Relaxed structures: Zr4LiCu

In Zr4LiCu, every Zr atom was replaced by Sc, Ti or Hf. Each began in the structure of Zr4LiCu, and the atoms and the lattice relaxed within its symmetry.

Zr4LiCu (Cmmm), relaxed in r2SCAN:
{"group": "Cmmm", "cell": {"a": 4.579, "b": 11.301, "c": 4.6}, "sites": [["Cu", "2c", 0, 0.5, 0.5], ["Li", "2a", 0, 0, 0], ["Zr", "4i", 0, 0.3417, 0], ["Zr", "4j", 0, 0.1559, 0.5]]}

Zr4LiCu (Cmmm), relaxed in PBEsol:
{"group": "Cmmm", "cell": {"a": 4.527, "b": 11.163, "c": 4.54}, "sites": [["Cu", "2c", 0, 0.5, 0.5], ["Li", "2a", 0, 0, 0], ["Zr", "4i", 0, 0.342, 0], ["Zr", "4j", 0, 0.1557, 0.5]]}

Zr4LiCu (Cmmm), relaxed in HSE06:
{"group": "Cmmm", "cell": {"a": 4.603, "b": 11.381, "c": 4.572}, "sites": [["Cu", "2c", 0, 0.5, 0.5], ["Li", "2a", 0, 0, 0], ["Zr", "4i", 0, 0.3405, 0], ["Zr", "4j", 0, 0.1581, 0.5]]}

Sc4LiCu (Cmmm), spin-polarized, relaxed in PBEsol:
{"group": "Cmmm", "cell": {"a": 4.572, "b": 11.342, "c": 4.595}, "sites": [["Cu", "2c", 0, 0.5, 0.5], ["Li", "2a", 0, 0, 0], ["Sc", "4i", 0, 0.3508, 0], ["Sc", "4j", 0, 0.1451, 0.5]]}

Sc4LiCu (Cmmm), spin-polarized, relaxed in HSE06:
{"group": "Cmmm", "cell": {"a": 4.694, "b": 11.368, "c": 4.695}, "sites": [["Cu", "2c", 0, 0.5, 0.5], ["Li", "2a", 0, 0, 0], ["Sc", "4i", 0, 0.3496, 0], ["Sc", "4j", 0, 0.1491, 0.5]]}

Ti4LiCu (Cmmm), relaxed in PBEsol:
{"group": "Cmmm", "cell": {"a": 4.093, "b": 10.902, "c": 4.104}, "sites": [["Cu", "2c", 0, 0.5, 0.5], ["Li", "2a", 0, 0, 0], ["Ti", "4i", 0, 0.3332, 0], ["Ti", "4j", 0, 0.1639, 0.5]]}

Ti4LiCu (Cmmm), relaxed in HSE06:
{"group": "Cmmm", "cell": {"a": 4.116, "b": 11.258, "c": 4.103}, "sites": [["Cu", "2c", 0, 0.5, 0.5], ["Li", "2a", 0, 0, 0], ["Ti", "4i", 0, 0.3304, 0], ["Ti", "4j", 0, 0.1672, 0.5]]}

Hf4LiCu (Cmmm), relaxed in PBEsol:
{"group": "Cmmm", "cell": {"a": 4.47, "b": 11.082, "c": 4.478}, "sites": [["Cu", "2c", 0, 0.5, 0.5], ["Hf", "4i", 0, 0.34, 0], ["Hf", "4j", 0, 0.1577, 0.5], ["Li", "2a", 0, 0, 0]]}

Hf4LiCu (Cmmm), relaxed in HSE06:
{"group": "Cmmm", "cell": {"a": 4.522, "b": 11.434, "c": 4.527}, "sites": [["Cu", "2c", 0, 0.5, 0.5], ["Hf", "4i", 0, 0.3381, 0], ["Hf", "4j", 0, 0.1595, 0.5], ["Li", "2a", 0, 0, 0]]}

Ti4LiCu (Cmmm), held on the lattice of Zr4LiCu, relaxed in r2SCAN:
{"group": "Cmmm", "cell": {"a": 4.58, "b": 11.301, "c": 4.6}, "sites": [["Cu", "2c", 0, 0.5, 0.5], ["Li", "2a", 0, 0, 0], ["Ti", "4i", 0, 0.3278, 0], ["Ti", "4j", 0, 0.17, 0.5]]}

Ti4LiCu (Cmmm), held on the lattice of Zr4LiCu, relaxed in PBEsol:
{"group": "Cmmm", "cell": {"a": 4.527, "b": 11.163, "c": 4.541}, "sites": [["Cu", "2c", 0, 0.5, 0.5], ["Li", "2a", 0, 0, 0], ["Ti", "4i", 0, 0.328, 0], ["Ti", "4j", 0, 0.17, 0.5]]}

Ti4LiCu (Cmmm), held on the lattice of Zr4LiCu, relaxed in HSE06:
{"group": "Cmmm", "cell": {"a": 4.603, "b": 11.382, "c": 4.573}, "sites": [["Cu", "2c", 0, 0.5, 0.5], ["Li", "2a", 0, 0, 0], ["Ti", "4i", 0, 0.3252, 0], ["Ti", "4j", 0, 0.1735, 0.5]]}
